Relaxed structures: SiGe

A uniaxial stress strained SiGe along [11-20]. Positive strain is tensile. The atoms and the rest of the lattice relaxed, so that the only stress is the imposed one.

SiGe (P3m1), +1.2% uniaxial strain along [11-20], relaxed in PBEsol (GPAW):
{"group": "Cm", "cell": {"a": 6.772, "b": 3.97, "c": 12.835, "beta": 90.0}, "sites": [["Ge", "2a", 0, 0, 0.9105], ["Ge", "2a", 0.1649, 0.5, 0.6514], ["Ge", "2a", 0.165, 0.5, 0.8439], ["Ge", "2a", 0.3351, 0, 0.3446], ["Si", "2a", 0.0002, 0, 0.0977], ["Si", "2a", 0.0002, 0, 0.4071], ["Si", "2a", 0.3349, 0, 0.1553], ["Si", "2a", 0.4998, 0.5, 0.5896]]}

SiGe (P3m1), +2.4% uniaxial strain along [11-20], relaxed in PBEsol (GPAW):
{"group": "Cm", "cell": {"a": 6.75, "b": 4.017, "c": 12.814, "beta": 90.0}, "sites": [["Ge", "2a", 0.163, 0.5, 0.6511], ["Ge", "2a", 0.1633, 0.5, 0.8441], ["Ge", "2a", 0.3369, 0, 0.3449], ["Ge", "2a", 0.5, 0.5, 0.9103], ["Si", "2a", 0.0004, 0, 0.0979], ["Si", "2a", 0.0005, 0, 0.4069], ["Si", "2a", 0.3364, 0, 0.1551], ["Si", "2a", 0.4995, 0.5, 0.5897]]}

SiGe (P3m1), +3.6% uniaxial strain along [11-20], relaxed in PBEsol (GPAW):
{"group": "Cm", "cell": {"a": 6.717, "b": 4.064, "c": 12.79, "beta": 90.01}, "sites": [["Ge", "2a", 0.0003, 0, 0.0897], ["Ge", "2a", 0.1608, 0.5, 0.3491], ["Ge", "2a", 0.1612, 0.5, 0.1558], ["Ge", "2a", 0.3391, 0, 0.655], ["Si", "2a", 0.0004, 0, 0.9018], ["Si", "2a", 0.0006, 0, 0.5934], ["Si", "2a", 0.3383, 0, 0.8451], ["Si", "2a", 0.4993, 0.5, 0.4102]]}

SiGe (P3m1), +3.6% uniaxial strain along [11-20], other dimensions held, relaxed in PBEsol (GPAW):
{"group": "Cm", "cell": {"a": 6.794, "b": 4.064, "c": 12.856, "beta": 90.0}, "sites": [["Ge", "2a", 0.0001, 0, 0.9101], ["Ge", "2a", 0.1625, 0.5, 0.6509], ["Ge", "2a", 0.163, 0.5, 0.8444], ["Ge", "2a", 0.3374, 0, 0.3451], ["Si", "2a", 0.0004, 0, 0.098], ["Si", "2a", 0.0006, 0, 0.4068], ["Si", "2a", 0.3367, 0, 0.1549], ["Si", "2a", 0.4993, 0.5, 0.5898]]}
